BaNdFe2O5 (Pmma)

The starting structure is Materials Project mp-1182187.

Method
VASP relaxed the atoms and the lattice in PBE+U, with PBE PAW potentials (O, Fe_pv, Ba_sv_GW, Nd_3), a 520 eV cutoff, Gaussian smearing of 0.05 eV, U = 5.3 eV on Fe d and 6×3×3 k-points along the computed cell's own vectors. r2SCAN was run once at that geometry, with no U, from the same starting spins. The spins are collinear and spin–orbit coupling is left out, so no moment has an orbital part. An atom's moment is the part within a sphere round it, so the atoms' moments needn't add up to the cell's. In a test, such moments on V to Ni lay typically 0.2 to 0.4 μB from measured ordered moments. In a test, a search of spin orders like the one below ended with antiparallel spins for three in four known antiferromagnets, and with parallel ones for seven in eight ferromagnets.

Computing times, on virtual CPUs of a shared Intel Xeon server
Method | k-points | Work | Runs | Total CPU time
PBE+U (VASP) | 6×3×3 | 1 cell of 18 atoms, relaxed | 10 | 3.8 h
r2SCAN (VASP) | 6×3×3 | 1 cell of 18 atoms, fixed geometry | 1 | 4.5 h
A total includes any relaxation, mostly from another method's geometry, and further runs for band edges, spin states, other properties or references, whose cells and meshes can differ.

The 4f electrons of Nd are frozen in the core, as in Nd³⁺, so no computed moment includes theirs. By Hund's rules the free ion has 3.27 μB, from spin and orbit together, and a crystal's field can lower that. The PBE+U formation energy is against the pure elements, each relaxed by the same method but with no U on Fe. It includes the fitted corrections of Wang et al. (2021) that the Materials Project uses: −0.687 eV for each O and −2.256 eV for each Fe. In a test on known compounds, such values lay typically 0.05 eV per atom from measured enthalpies, and over 0.18 in one case of ten. It doesn't show whether the crystal is stable against other compounds.

Results
Net spin moment of the 18-atom cell, without the 4f electrons of Nd: PBE+U gives 2.00 μB, r2SCAN gives 1.24 μB
Formation energy: PBE+U gives −2.579 eV/atom
Volume: PBE+U gives 13.97 Å³ per atom

In PBE+U the state given has antiparallel spins that don't cancel, and a gap at the computed k-points. Its spins started with sizes of 5 μB on Fe. The crystal was first relaxed from a start with parallel spins, and two other patterns of signs were then tried at that geometry. The lower lay 75 meV per atom of Fe below the first state, so it was relaxed in its turn and is the one given. The first had parallel spins, with a net moment of 18.00 μB for this cell. An order that wasn't tried may lie lower. The relaxation kept the symmetry of the atoms and their starting spins. Any distortions of under 0.02 Å were then averaged out. The crystal started in the space group Pmc21 and ended in Pmma. That change may belong to this one state at 0 K, and need not be seen in a sample. r2SCAN reached another spin state than PBE+U did.

Structure
The crystal is orthorhombic, Pmma (No. 51), with a = 8.198 Å, b = 3.956 Å, c = 7.754 Å. These and the sites are of the conventional cell, and the computed one has 18 atoms.

Element | Site | Position | Spin moment in PBE+U, without the 4f electrons of Nd (μB) | Spin moment in r2SCAN, without the 4f electrons of Nd (μB)
O | 2e | 1/4, 0, 0.3069 | 0.17 | 0.21
O | 4j | 0.0135, 1/2, 0.3055 | 0.08 | 0.06
O | 2e | 1/4, 0, 0.6854 | −0.05 | −0.14
O | 2f | 1/4, 1/2, 0.0049 | 0.13 | 0.07
Fe | 2f | 1/4, 1/2, 0.2496 | 4.19 | 3.89
Fe | 2f | 1/4, 1/2, 0.7369 | −3.64 | −3.61
Ba | 2a | 0, 0, 0 | 0.00 | 0.00
Nd | 2c | 0, 0, 1/2 | 0.00 | 0.01